Relaxed structures: In7NP3As3

One point defect at a time was put into In7NP3As3: As-on-P antisite (site 1 of 3); In vacancy (site 6 of 7); P interstitial. The perfect cell has 28 atoms. Its lattice was held, and the atoms relaxed.

A neutral As-on-P antisite (site 1 of 3) in In7NP3As3 (Imm2), 28-atom cell, relaxed in PBEsol:
28
Lattice="4.1426 4.1453 0 4.1426 -4.1453 0 -2.0713 2.0726 -20.2162" pbc="T T T"
As 2.071 -2.073 -19.885
P 2.071 2.073 -19.877
In 2.072 0.039 -18.359
In 2.071 4.107 -18.359
P 0 0 -16.907
P 4.143 0 -16.906
In -0.01 2.072 -15.454
In 4.152 2.073 -15.454
N 2.071 -2.073 -14.495
N 2.071 2.073 -14.51
In 2.073 0.004 -13.537
In 2.07 4.141 -13.537
As 0 0 -11.976
As 4.143 0 -11.971
In -0.002 2.07 -10.418
In 4.144 2.075 -10.418
P 2.071 -2.073 -8.942
P 2.071 2.073 -8.945
In 2.081 0.001 -7.475
In 6.204 -0.001 -7.475
As 0 0 -5.916
As 4.143 0 -5.886
In 4.142 -2.089 -4.33
In 4.143 2.089 -4.33
As 2.071 -2.073 -2.756
As 2.071 2.073 -2.756
In 2.117 0 -1.183
In 6.168 0 -1.183

A neutral As-on-P antisite (site 1 of 3) in In7NP3As3 (Imm2), 28-atom cell, relaxed in r2SCAN:
28
Lattice="4.159 4.1597 0 4.159 -4.1597 0 -2.0795 2.0799 -20.3075" pbc="T T T"
As 2.08 -2.08 -19.978
P 2.08 2.08 -19.972
In 2.08 0.038 -18.446
In 2.079 4.122 -18.446
P 0 0 -16.984
P 4.159 0 -16.983
In -0.01 2.08 -15.524
In 4.169 2.08 -15.524
N 2.08 -2.08 -14.559
N 2.08 2.08 -14.573
In 2.081 0.004 -13.592
In 2.079 4.155 -13.592
As 0 0 -12.029
As 4.159 0 -12.025
In -0.001 2.078 -10.465
In 4.16 2.082 -10.465
P 2.08 -2.08 -8.981
P 2.08 2.08 -8.984
In 2.087 0.001 -7.504
In 6.231 -0.001 -7.504
As 0 0 -5.938
As 4.159 0 -5.914
In 4.159 -2.094 -4.35
In 4.159 2.094 -4.35
As 2.08 -2.08 -2.771
As 2.08 2.08 -2.771
In 2.123 0 -1.193
In 6.195 0 -1.193

A neutral In vacancy (site 6 of 7) in In7NP3As3 (Imm2), 28-atom cell, spin-polarized, relaxed in PBEsol:
27
Lattice="4.1426 4.1453 0 4.1426 -4.1453 0 -2.0713 2.0726 -20.2162" pbc="T T T"
P 2.102 2.072 -19.775
P 6.183 2.073 -19.775
In 2.071 0 -18.22
In 2.071 4.145 -18.221
P 4.143 -0.272 -16.74
P 0 0.272 -16.74
In 4.143 2.073 -15.718
N 2.392 2.072 -14.464
N 5.893 2.073 -14.464
In 2.071 0 -13.787
In 2.071 4.145 -13.788
As -0.001 0.012 -12.111
As 4.143 -0.012 -12.111
In 0 2.073 -10.511
In 4.143 2.073 -10.549
P 2.082 2.071 -9.007
P 6.203 2.074 -9.007
In 2.071 0 -7.507
In 6.214 0 -7.514
As 4.146 -0.003 -5.889
As 4.139 4.148 -5.889
In 4.143 -2.073 -4.274
In 4.143 2.073 -4.28
As 2.07 -2.054 -2.67
As 2.073 2.054 -2.67
In 6.214 0 -1.071
In 2.071 0 -1.003

A neutral P interstitial in In7NP3As3 (Imm2), 28-atom cell, relaxed in PBEsol:
29
Lattice="4.1426 4.1453 0 4.1426 -4.1453 0 -2.0713 2.0726 -20.2162" pbc="T T T"
P 6.117 2.077 -19.754
P 2.071 2.132 -19.706
In 2.012 0.019 -18.331
In 2.051 4.193 -18.269
P -0.02 0.033 -16.854
P 4.093 0.034 -16.903
In 0.015 2.125 -15.478
In 4.148 2.086 -15.463
N 2.093 -2.039 -14.572
N 2.068 2.103 -14.563
In 2.116 4.179 -13.663
In 2.057 0.026 -13.646
As 4.174 0.131 -12.171
As 4.154 4.102 -12.075
In 0.116 2.157 -10.767
In 4.253 2.065 -10.457
P 2.312 -2.008 -9.183
P 2.052 1.988 -9.179
In 6.373 -0.021 -7.875
In 2.037 -0.039 -7.59
P 4.261 0.884 -6.734
As 4.093 3.292 -6.095
As 5.003 -0.16 -4.831
In 3.614 -2.527 -4.527
In 3.909 1.866 -3.547
As 1.561 2.052 -2.552
As 2.077 -1.905 -2.436
In 6.139 0.032 -1.052
In 2.045 0.142 -0.849
